Relaxed structures: GaSb

In GaSb, one Sb atom in 16 was replaced by S or Sn. All runs used one cell of 32 atoms, in which the atoms and the lattice relaxed.

S substituting for Sb in GaSb (F-43m), 1 in 16, relaxed in PBE:
{"group": "I-43m", "cell": {"a": 12.4}, "sites": [["Ga", "8c", 0.1194, 0.1194, 0.8806], ["Ga", "24g", 0.1245, 0.3735, 0.6265], ["S", "2a", 0, 0, 0], ["Sb", "6b", 0, 0, 0.5], ["Sb", "24g", 0.0018, 0.2476, 0.2476]]}

Sn substituting for Sb in GaSb (F-43m), 1 in 16, spin-polarized, relaxed in PBE:
{"group": "I-43m", "cell": {"a": 12.439}, "sites": [["Ga", "8c", 0.1234, 0.1234, 0.8766], ["Ga", "24g", 0.1246, 0.1246, 0.3743], ["Sb", "6b", 0, 0, 0.5], ["Sb", "24g", 0.001, 0.2501, 0.7499], ["Sn", "2a", 0, 0, 0]]}
